Crystal record: CoPtPdNi (Cmmm)

CoPtPdNi was derived from FePtPdNi (Cmmm; itself made from NiFe by substitution) by replacing Fe by Co.

Structure relaxed by PBE in the program VASP. Relaxed separately: the machine-learned potential PET-OMat-S.

Computing times, on virtual CPUs of a shared server
Method | k-points | One run
PBE (VASP) | 6×6×13 | 2.8 min on 8 CPUs
PET-OMat-S | n/a | under 1 s on 1 CPU
One run is the wall time to compute the 8-atom cell from scratch, at fixed geometry with those k-points, plus any analysis of its bands, orbitals and charges, which differs between methods.

The density of states is a broadened average over interpolated bands, and can be 20% or more from the value at the Fermi level itself. The spins were started parallel, and another order may lie lower.

The crystal is orthorhombic (Cmmm). Its primitive cell in extended XYZ format, in Å:
8
Lattice="-6.5231 -0.0455 0 2.2491 -6.1233 0 0 0 2.6855" pbc="T T T"
Co -0.997 -1.439 0
Co -3.277 -4.729 0
Ni 1.227 -5.415 1.343
Ni -5.5 -0.754 1.343
Pd -1.079 -3.818 1.343
Pd -3.195 -2.351 1.343
Pt 1.125 -3.062 0
Pt -3.262 -0.023 0

Property | PBE | PET-OMat-S
Formation energy (eV/atom) | 0.018 | 0.013
Spin moment per atom (μB) | 0.81 | n/a
Volume per atom (Å³) | 13.44 | 13.38
Bulk modulus (GPa) | n/a | 180
Density of states at E_F (states/eV per atom) | 1.26 | n/a

It has no band gap in PBE.

At 0 K, PET-OMat-S finds no imaginary vibration in a supercell of 32 atoms.